BeCdZnS3 (Cm)

BeCdZnS3 was built from MgCdZnSe3 (Cm; itself made from ZnSe by substitution) by replacing Se by S, then replacing Mg by Be.

The geometry is from r2SCAN (our DFT code, 500 eV cutoff) under symmetry constraints. Single-point runs followed with the hybrid HSE06 (Quantum ESPRESSO) and the hybrid DD-r2SCANH (our DFT code). Values from PBEsol (our DFT code) follow a separate relaxation.

Computing times, on virtual CPUs of a shared AMD EPYC server
Method | k-points | One run
r2SCAN (our DFT code) | 6×5×6 | 39 s on 1 CPU
PBEsol (our DFT code) | 6×5×6 | 25 s on 1 CPU
HSE06 (Quantum ESPRESSO) | 4×3×4 | not given
DD-r2SCANH (our DFT code) | 4×3×4 | 64 s on 1 CPU
One run is the wall time to compute the 6-atom cell from scratch, at fixed geometry with those k-points, plus any analysis of its bands, orbitals and charges, which differs between methods. One run of DD-r2SCANH (our DFT code) leaves out the run for its permittivity.

The formation energy's elemental references include the S8 molecule. DD-r2SCANH is a dielectric-dependent global hybrid on r2SCAN, whose share of exact exchange is 1/ε∞. By the cell's electronic permittivity in r2SCAN, 1/ε∞ is 18.7%.

The crystal is monoclinic (Cm). Its primitive cell in extended XYZ format, in Å:
6
Lattice="0 3.7469 0 2.3248 0 -4.9238 -6.3015 -1.8734 0.0432" pbc="T T T"
Be -0.585 1.873 -3.26
Zn -3.363 0 -1.582
S 0.61 1.873 -1.536
S -2.63 1.873 -2.756
S -0.189 0 -4.333
Cd 2.271 0 -4.911

Be has 4 S at 2.10 to 2.20 Å; Zn has 4 S at 2.33 Å; Cd has 4 S at 2.52 to 2.53 Å.

Property | Method and value
Band gap (eV) | r2SCAN gives 2.69, HSE06 gives 3.16, PBEsol gives 2.14, DD-r2SCANH gives 3.87
Formation energy (eV/atom) | r2SCAN gives −0.983, PBEsol gives −0.828
Volume per atom (Å³) | r2SCAN gives 19.31, PBEsol gives 18.88
Mean static permittivity | r2SCAN gives 8.7, PBEsol gives 9.1
Bulk modulus (GPa) | PBEsol gives 77
Harmonic-mean electron mass (m_e) | r2SCAN gives 0.240, PBEsol gives 0.213
Harmonic-mean hole mass (m_e) | r2SCAN gives 0.51, PBEsol gives 0.45

In r2SCAN the gap is direct; the valence edge is mainly S p; the conduction edge is mainly Cd s and S s.

At 0 K, r2SCAN finds no imaginary vibration at the zone centre.